Relaxed structures: In7GaSe5S3

Hydrostatic pressure was applied to In7GaSe5S3. The atoms and the lattice relaxed at each pressure.

In7GaSe5S3 (P3m1), relaxed in HSE06+D3 (VASP):
{"group": "P3m1", "cell": {"a": 3.931, "c": 33.823}, "sites": [["Ga", "1b", "1/3", "2/3", 0.1676], ["In", "1b", "1/3", "2/3", 0.0897], ["In", "1b", "1/3", "2/3", 0.5811], ["In", "1b", "1/3", "2/3", 0.6634], ["In", "1c", "2/3", "1/3", 0.3303], ["In", "1c", "2/3", "1/3", 0.4127], ["In", "1c", "2/3", "1/3", 0.8393], ["In", "1c", "2/3", "1/3", 0.9217], ["S", "1b", "1/3", "2/3", 0.4457], ["S", "1c", "2/3", "1/3", 0.0568], ["S", "1c", "2/3", "1/3", 0.1944], ["Se", "1b", "1/3", "2/3", 0.2918], ["Se", "1b", "1/3", "2/3", 0.8008], ["Se", "1b", "1/3", "2/3", 0.9602], ["Se", "1c", "2/3", "1/3", 0.5426], ["Se", "1c", "2/3", "1/3", 0.7019]]}

In7GaSe5S3 (P3m1), relaxed in rVV10 (our DFT code):
{"group": "P3m1", "cell": {"a": 4.013, "c": 33.145}, "sites": [["Ga", "1b", "1/3", "2/3", 0.169], ["In", "1b", "1/3", "2/3", 0.0883], ["In", "1b", "1/3", "2/3", 0.5795], ["In", "1b", "1/3", "2/3", 0.6649], ["In", "1c", "2/3", "1/3", 0.3286], ["In", "1c", "2/3", "1/3", 0.4142], ["In", "1c", "2/3", "1/3", 0.8381], ["In", "1c", "2/3", "1/3", 0.9235], ["S", "1b", "1/3", "2/3", 0.4488], ["S", "1c", "2/3", "1/3", 0.0539], ["S", "1c", "2/3", "1/3", 0.1968], ["Se", "1b", "1/3", "2/3", 0.2883], ["Se", "1b", "1/3", "2/3", 0.7977], ["Se", "1b", "1/3", "2/3", 0.9638], ["Se", "1c", "2/3", "1/3", 0.5392], ["Se", "1c", "2/3", "1/3", 0.7054]]}

In7GaSe5S3 (P3m1), relaxed in PBEsol+D3(BJ) (SIESTA):
{"group": "P3m1", "cell": {"a": 3.893, "c": 32.103}, "sites": [["Ga", "1b", "1/3", "2/3", 0.1695], ["In", "1b", "1/3", "2/3", 0.0883], ["In", "1b", "1/3", "2/3", 0.5792], ["In", "1b", "1/3", "2/3", 0.665], ["In", "1c", "2/3", "1/3", 0.3285], ["In", "1c", "2/3", "1/3", 0.4145], ["In", "1c", "2/3", "1/3", 0.8378], ["In", "1c", "2/3", "1/3", 0.9236], ["S", "1b", "1/3", "2/3", 0.4512], ["S", "1c", "2/3", "1/3", 0.0517], ["S", "1c", "2/3", "1/3", 0.1993], ["Se", "1b", "1/3", "2/3", 0.2862], ["Se", "1b", "1/3", "2/3", 0.7953], ["Se", "1b", "1/3", "2/3", 0.9658], ["Se", "1c", "2/3", "1/3", 0.5369], ["Se", "1c", "2/3", "1/3", 0.7074]]}

In7GaSe5S3 (P3m1), at 1.5 GPa, relaxed in HSE06+D3 (VASP):
{"group": "P3m1", "cell": {"a": 3.89, "c": 32.629}, "sites": [["Ga", "1b", "1/3", "2/3", 0.1689], ["In", "1b", "1/3", "2/3", 0.0887], ["In", "1b", "1/3", "2/3", 0.58], ["In", "1b", "1/3", "2/3", 0.6646], ["In", "1c", "2/3", "1/3", 0.3291], ["In", "1c", "2/3", "1/3", 0.4139], ["In", "1c", "2/3", "1/3", 0.8381], ["In", "1c", "2/3", "1/3", 0.9227], ["S", "1b", "1/3", "2/3", 0.4485], ["S", "1c", "2/3", "1/3", 0.0543], ["S", "1c", "2/3", "1/3", 0.1969], ["Se", "1b", "1/3", "2/3", 0.2889], ["Se", "1b", "1/3", "2/3", 0.7978], ["Se", "1b", "1/3", "2/3", 0.963], ["Se", "1c", "2/3", "1/3", 0.5397], ["Se", "1c", "2/3", "1/3", 0.7049]]}

In7GaSe5S3 (P3m1), at 1.5 GPa, relaxed in rVV10 (our DFT code):
{"group": "P3m1", "cell": {"a": 3.964, "c": 32.477}, "sites": [["Ga", "1b", "1/3", "2/3", 0.1697], ["In", "1b", "1/3", "2/3", 0.0881], ["In", "1b", "1/3", "2/3", 0.579], ["In", "1b", "1/3", "2/3", 0.6653], ["In", "1c", "2/3", "1/3", 0.3281], ["In", "1c", "2/3", "1/3", 0.4145], ["In", "1c", "2/3", "1/3", 0.8377], ["In", "1c", "2/3", "1/3", 0.924], ["S", "1b", "1/3", "2/3", 0.4503], ["S", "1c", "2/3", "1/3", 0.0526], ["S", "1c", "2/3", "1/3", 0.1983], ["Se", "1b", "1/3", "2/3", 0.2866], ["Se", "1b", "1/3", "2/3", 0.796], ["Se", "1b", "1/3", "2/3", 0.9655], ["Se", "1c", "2/3", "1/3", 0.5375], ["Se", "1c", "2/3", "1/3", 0.707]]}

In7GaSe5S3 (P3m1), at 1.5 GPa, relaxed in r2SCAN+D3(BJ) (our DFT code):
{"group": "P3m1", "cell": {"a": 3.887, "c": 32.443}, "sites": [["Ga", "1b", "1/3", "2/3", 0.1691], ["In", "1b", "1/3", "2/3", 0.0888], ["In", "1b", "1/3", "2/3", 0.5797], ["In", "1b", "1/3", "2/3", 0.6647], ["In", "1c", "2/3", "1/3", 0.3287], ["In", "1c", "2/3", "1/3", 0.4139], ["In", "1c", "2/3", "1/3", 0.8382], ["In", "1c", "2/3", "1/3", 0.9232], ["S", "1b", "1/3", "2/3", 0.4492], ["S", "1c", "2/3", "1/3", 0.0537], ["S", "1c", "2/3", "1/3", 0.1973], ["Se", "1b", "1/3", "2/3", 0.2879], ["Se", "1b", "1/3", "2/3", 0.7973], ["Se", "1b", "1/3", "2/3", 0.964], ["Se", "1c", "2/3", "1/3", 0.5388], ["Se", "1c", "2/3", "1/3", 0.7056]]}

In7GaSe5S3 (P3m1), at 1.5 GPa, relaxed in PBEsol+D3(BJ) (SIESTA):
{"group": "P3m1", "cell": {"a": 3.85, "c": 31.676}, "sites": [["Ga", "1b", "1/3", "2/3", 0.1699], ["In", "1b", "1/3", "2/3", 0.0882], ["In", "1b", "1/3", "2/3", 0.579], ["In", "1b", "1/3", "2/3", 0.6653], ["In", "1c", "2/3", "1/3", 0.3281], ["In", "1c", "2/3", "1/3", 0.4146], ["In", "1c", "2/3", "1/3", 0.8376], ["In", "1c", "2/3", "1/3", 0.9238], ["S", "1b", "1/3", "2/3", 0.4522], ["S", "1c", "2/3", "1/3", 0.0506], ["S", "1c", "2/3", "1/3", 0.2003], ["Se", "1b", "1/3", "2/3", 0.2848], ["Se", "1b", "1/3", "2/3", 0.7941], ["Se", "1b", "1/3", "2/3", 0.9671], ["Se", "1c", "2/3", "1/3", 0.5357], ["Se", "1c", "2/3", "1/3", 0.7087]]}

In7GaSe5S3 (P3m1), at 3 GPa, relaxed in HSE06+D3 (VASP):
{"group": "P3m1", "cell": {"a": 3.853, "c": 32.012}, "sites": [["Ga", "1b", "1/3", "2/3", 0.1695], ["In", "1b", "1/3", "2/3", 0.0884], ["In", "1b", "1/3", "2/3", 0.5795], ["In", "1b", "1/3", "2/3", 0.6651], ["In", "1c", "2/3", "1/3", 0.3285], ["In", "1c", "2/3", "1/3", 0.4143], ["In", "1c", "2/3", "1/3", 0.8377], ["In", "1c", "2/3", "1/3", 0.9233], ["S", "1b", "1/3", "2/3", 0.45], ["S", "1c", "2/3", "1/3", 0.0529], ["S", "1c", "2/3", "1/3", 0.1982], ["Se", "1b", "1/3", "2/3", 0.2872], ["Se", "1b", "1/3", "2/3", 0.7962], ["Se", "1b", "1/3", "2/3", 0.9646], ["Se", "1c", "2/3", "1/3", 0.5382], ["Se", "1c", "2/3", "1/3", 0.7066]]}

In7GaSe5S3 (P3m1), at 3 GPa, relaxed in rVV10 (our DFT code):
{"group": "P3m1", "cell": {"a": 3.921, "c": 32.057}, "sites": [["Ga", "1b", "1/3", "2/3", 0.17], ["In", "1b", "1/3", "2/3", 0.088], ["In", "1b", "1/3", "2/3", 0.5788], ["In", "1b", "1/3", "2/3", 0.6654], ["In", "1c", "2/3", "1/3", 0.3278], ["In", "1c", "2/3", "1/3", 0.4147], ["In", "1c", "2/3", "1/3", 0.8375], ["In", "1c", "2/3", "1/3", 0.9242], ["S", "1b", "1/3", "2/3", 0.4513], ["S", "1c", "2/3", "1/3", 0.0516], ["S", "1c", "2/3", "1/3", 0.1993], ["Se", "1b", "1/3", "2/3", 0.2854], ["Se", "1b", "1/3", "2/3", 0.7949], ["Se", "1b", "1/3", "2/3", 0.9666], ["Se", "1c", "2/3", "1/3", 0.5363], ["Se", "1c", "2/3", "1/3", 0.7081]]}

In7GaSe5S3 (P3m1), at 3 GPa, relaxed in r2SCAN+D3(BJ) (our DFT code):
{"group": "P3m1", "cell": {"a": 3.851, "c": 31.95}, "sites": [["Ga", "1b", "1/3", "2/3", 0.1696], ["In", "1b", "1/3", "2/3", 0.0886], ["In", "1b", "1/3", "2/3", 0.5793], ["In", "1b", "1/3", "2/3", 0.665], ["In", "1c", "2/3", "1/3", 0.3283], ["In", "1c", "2/3", "1/3", 0.4142], ["In", "1c", "2/3", "1/3", 0.8379], ["In", "1c", "2/3", "1/3", 0.9236], ["S", "1b", "1/3", "2/3", 0.4503], ["S", "1c", "2/3", "1/3", 0.0526], ["S", "1c", "2/3", "1/3", 0.1983], ["Se", "1b", "1/3", "2/3", 0.2866], ["Se", "1b", "1/3", "2/3", 0.796], ["Se", "1b", "1/3", "2/3", 0.9653], ["Se", "1c", "2/3", "1/3", 0.5376], ["Se", "1c", "2/3", "1/3", 0.7068]]}

In7GaSe5S3 (P3m1), at 3 GPa, relaxed in PBEsol+D3(BJ) (SIESTA):
{"group": "P3m1", "cell": {"a": 3.811, "c": 31.387}, "sites": [["Ga", "1b", "1/3", "2/3", 0.1701], ["In", "1b", "1/3", "2/3", 0.0882], ["In", "1b", "1/3", "2/3", 0.5789], ["In", "1b", "1/3", "2/3", 0.6653], ["In", "1c", "2/3", "1/3", 0.328], ["In", "1c", "2/3", "1/3", 0.4147], ["In", "1c", "2/3", "1/3", 0.8374], ["In", "1c", "2/3", "1/3", 0.9239], ["S", "1b", "1/3", "2/3", 0.4531], ["S", "1c", "2/3", "1/3", 0.0498], ["S", "1c", "2/3", "1/3", 0.2011], ["Se", "1b", "1/3", "2/3", 0.284], ["Se", "1b", "1/3", "2/3", 0.7932], ["Se", "1b", "1/3", "2/3", 0.968], ["Se", "1c", "2/3", "1/3", 0.5348], ["Se", "1c", "2/3", "1/3", 0.7095]]}

In7GaSe5S3 (P3m1), at 4.5 GPa, relaxed in HSE06+D3 (VASP):
{"group": "P3m1", "cell": {"a": 3.819, "c": 31.596}, "sites": [["Ga", "1b", "1/3", "2/3", 0.1699], ["In", "1b", "1/3", "2/3", 0.0882], ["In", "1b", "1/3", "2/3", 0.5792], ["In", "1b", "1/3", "2/3", 0.6654], ["In", "1c", "2/3", "1/3", 0.3282], ["In", "1c", "2/3", "1/3", 0.4146], ["In", "1c", "2/3", "1/3", 0.8374], ["In", "1c", "2/3", "1/3", 0.9236], ["S", "1b", "1/3", "2/3", 0.451], ["S", "1c", "2/3", "1/3", 0.0518], ["S", "1c", "2/3", "1/3", 0.1991], ["Se", "1b", "1/3", "2/3", 0.286], ["Se", "1b", "1/3", "2/3", 0.7951], ["Se", "1b", "1/3", "2/3", 0.9658], ["Se", "1c", "2/3", "1/3", 0.537], ["Se", "1c", "2/3", "1/3", 0.7077]]}

In7GaSe5S3 (P3m1), at 4.5 GPa, relaxed in rVV10 (our DFT code):
{"group": "P3m1", "cell": {"a": 3.882, "c": 31.752}, "sites": [["Ga", "1b", "1/3", "2/3", 0.1702], ["In", "1b", "1/3", "2/3", 0.088], ["In", "1b", "1/3", "2/3", 0.5787], ["In", "1b", "1/3", "2/3", 0.6655], ["In", "1c", "2/3", "1/3", 0.3277], ["In", "1c", "2/3", "1/3", 0.4147], ["In", "1c", "2/3", "1/3", 0.8374], ["In", "1c", "2/3", "1/3", 0.9242], ["S", "1b", "1/3", "2/3", 0.4521], ["S", "1c", "2/3", "1/3", 0.0509], ["S", "1c", "2/3", "1/3", 0.2001], ["Se", "1b", "1/3", "2/3", 0.2846], ["Se", "1b", "1/3", "2/3", 0.794], ["Se", "1b", "1/3", "2/3", 0.9675], ["Se", "1c", "2/3", "1/3", 0.5355], ["Se", "1c", "2/3", "1/3", 0.7089]]}

In7GaSe5S3 (P3m1), at 4.5 GPa, relaxed in r2SCAN+D3(BJ) (our DFT code):
{"group": "P3m1", "cell": {"a": 3.817, "c": 31.605}, "sites": [["Ga", "1b", "1/3", "2/3", 0.1698], ["In", "1b", "1/3", "2/3", 0.0885], ["In", "1b", "1/3", "2/3", 0.5792], ["In", "1b", "1/3", "2/3", 0.6652], ["In", "1c", "2/3", "1/3", 0.3281], ["In", "1c", "2/3", "1/3", 0.4143], ["In", "1c", "2/3", "1/3", 0.8377], ["In", "1c", "2/3", "1/3", 0.9238], ["S", "1b", "1/3", "2/3", 0.4512], ["S", "1c", "2/3", "1/3", 0.0517], ["S", "1c", "2/3", "1/3", 0.1991], ["Se", "1b", "1/3", "2/3", 0.2856], ["Se", "1b", "1/3", "2/3", 0.7951], ["Se", "1b", "1/3", "2/3", 0.9662], ["Se", "1c", "2/3", "1/3", 0.5366], ["Se", "1c", "2/3", "1/3", 0.7078]]}

In7GaSe5S3 (P3m1), at 4.5 GPa, relaxed in PBEsol+D3(BJ) (SIESTA):
{"group": "P3m1", "cell": {"a": 3.775, "c": 31.175}, "sites": [["Ga", "1b", "1/3", "2/3", 0.1702], ["In", "1b", "1/3", "2/3", 0.0882], ["In", "1b", "1/3", "2/3", 0.5788], ["In", "1b", "1/3", "2/3", 0.6654], ["In", "1c", "2/3", "1/3", 0.328], ["In", "1c", "2/3", "1/3", 0.4147], ["In", "1c", "2/3", "1/3", 0.8374], ["In", "1c", "2/3", "1/3", 0.924], ["S", "1b", "1/3", "2/3", 0.4538], ["S", "1c", "2/3", "1/3", 0.0491], ["S", "1c", "2/3", "1/3", 0.2016], ["Se", "1b", "1/3", "2/3", 0.2833], ["Se", "1b", "1/3", "2/3", 0.7925], ["Se", "1b", "1/3", "2/3", 0.9687], ["Se", "1c", "2/3", "1/3", 0.5341], ["Se", "1c", "2/3", "1/3", 0.7102]]}
